Relaxed structures: Sr2AgCuAs2

One point defect at a time was put into Sr2AgCuAs2: Ag-on-Cu antisite; As vacancy (next to 3 Cu). The perfect cell has 24 atoms. Its lattice was held, and the atoms relaxed.

Sr2AgCuAs2 (P-6m2), relaxed in PBEsol:
{"group": "P-6m2", "cell": {"a": 4.364, "c": 8.355}, "sites": [["Ag", "1f", "2/3", "1/3", 0.5], ["As", "1d", "1/3", "2/3", 0.5], ["As", "1e", "2/3", "1/3", 0], ["Cu", "1c", "1/3", "2/3", 0], ["Sr", "2g", 0, 0, 0.2467]]}

Sr2AgCuAs2 (P-6m2), relaxed in r2SCAN+D4:
{"group": "P-6m2", "cell": {"a": 4.396, "c": 8.4}, "sites": [["Ag", "1f", "2/3", "1/3", 0.5], ["As", "1d", "1/3", "2/3", 0.5], ["As", "1e", "2/3", "1/3", 0], ["Cu", "1c", "1/3", "2/3", 0], ["Sr", "2g", 0, 0, 0.2473]]}

A neutral Ag-on-Cu antisite in Sr2AgCuAs2 (P-6m2), 24-atom cell, relaxed in r2SCAN:
{"group": "P-6m2", "cell": {"a": 8.814, "c": 8.459}, "sites": [["Ag", "1a", 0, 0, 0], ["Ag", "1f", "2/3", "1/3", 0.5], ["Ag", "3k", 0.1664, 0.3328, 0.5], ["As", "1b", 0, 0, 0.5], ["As", "1e", "2/3", "1/3", 0], ["As", "3j", 0.1733, 0.3467, 0], ["As", "3k", 0.5001, 0.0003, 0.5], ["Cu", "3j", 0, 0.5, 0], ["Sr", "2h", "1/3", "2/3", 0.2499], ["Sr", "6n", 0.3354, 0.1677, 0.2476]]}

A neutral Ag-on-Cu antisite in Sr2AgCuAs2 (P-6m2), 24-atom cell, relaxed in PBEsol:
{"group": "P-6m2", "cell": {"a": 8.729, "c": 8.355}, "sites": [["Ag", "1d", "1/3", "2/3", 0.5], ["Ag", "1e", "2/3", "1/3", 0], ["Ag", "3k", 0.3338, 0.1669, 0.5], ["As", "1c", "1/3", "2/3", 0], ["As", "1f", "2/3", "1/3", 0.5], ["As", "3j", 0.3203, 0.1602, 0], ["As", "3k", 0.1668, 0.3336, 0.5], ["Cu", "3j", 0.1668, 0.3336, 0], ["Sr", "2g", 0, 0, 0.2494], ["Sr", "6n", 0.0021, 0.5011, 0.247]]}

A neutral Ag-on-Cu antisite in Sr2AgCuAs2 (P-6m2), 24-atom cell, relaxed in r2SCAN+D4:
{"group": "P-6m2", "cell": {"a": 8.791, "c": 8.4}, "sites": [["Ag", "1a", 0, 0, 0], ["Ag", "1f", "2/3", "1/3", 0.5], ["Ag", "3k", 0.1664, 0.3328, 0.5], ["As", "1b", 0, 0, 0.5], ["As", "1e", "2/3", "1/3", 0], ["As", "3j", 0.1733, 0.3466, 0], ["As", "3k", 0.5001, 0.0003, 0.5], ["Cu", "3j", 0.5, 0, 0], ["Sr", "2h", "1/3", "2/3", 0.2499], ["Sr", "6n", 0.3354, 0.1677, 0.2475]]}

A neutral As vacancy (next to 3 Cu) in Sr2AgCuAs2 (P-6m2), 24-atom cell, spin-polarized, relaxed in r2SCAN:
{"group": "P-6m2", "cell": {"a": 8.814, "c": 8.459}, "sites": [["Ag", "1b", 0, 0, 0.5], ["Ag", "3k", 0.0016, 0.5008, 0.5], ["As", "1d", "1/3", "2/3", 0.5], ["As", "3j", 0.0017, 0.5009, 0], ["As", "3k", 0.3323, 0.1662, 0.5], ["Cu", "1c", "1/3", "2/3", 0], ["Cu", "3j", 0.3602, 0.1801, 0], ["Sr", "2i", "2/3", "1/3", 0.2542], ["Sr", "6n", 0.1655, 0.331, 0.2432]]}

A neutral As vacancy (next to 3 Cu) in Sr2AgCuAs2 (P-6m2), 24-atom cell, spin-polarized, relaxed in PBEsol:
{"group": "P-6m2", "cell": {"a": 8.729, "c": 8.355}, "sites": [["Ag", "1b", 0, 0, 0.5], ["Ag", "3k", 0.0014, 0.5007, 0.5], ["As", "1d", "1/3", "2/3", 0.5], ["As", "3j", 0.0025, 0.5012, 0], ["As", "3k", 0.3322, 0.1661, 0.5], ["Cu", "1c", "1/3", "2/3", 0], ["Cu", "3j", 0.3624, 0.1812, 0], ["Sr", "2i", "2/3", "1/3", 0.2548], ["Sr", "6n", 0.1657, 0.3314, 0.2436]]}

A neutral As vacancy (next to 3 Cu) in Sr2AgCuAs2 (P-6m2), 24-atom cell, spin-polarized, relaxed in r2SCAN+D4:
{"group": "P-6m2", "cell": {"a": 8.791, "c": 8.4}, "sites": [["Ag", "1b", 0, 0, 0.5], ["Ag", "3k", 0.0016, 0.5008, 0.5], ["As", "1d", "1/3", "2/3", 0.5], ["As", "3j", 0.0018, 0.5009, 0], ["As", "3k", 0.3323, 0.1662, 0.5], ["Cu", "1c", "1/3", "2/3", 0], ["Cu", "3j", 0.359, 0.1795, 0], ["Sr", "2i", "2/3", "1/3", 0.2538], ["Sr", "6n", 0.1654, 0.3308, 0.2431]]}
